Relaxed structures: KO3

In KO3, every K atom was replaced by Na or Rb. Each began in the structure of KO3, and the atoms and the lattice relaxed within its symmetry.

RbO3 (I4/mcm), held on the lattice of KO3, relaxed in PBE (VASP):
{"group": "I4/mcm", "cell": {"a": 8.836, "c": 7.159}, "sites": [["O", "8h", 0.2235, 0.2765, 0], ["O", "16k", 0.0715, 0.2465, 0], ["Rb", "4a", 0, 0, 0.25], ["Rb", "4b", 0, 0.5, 0.25]]}
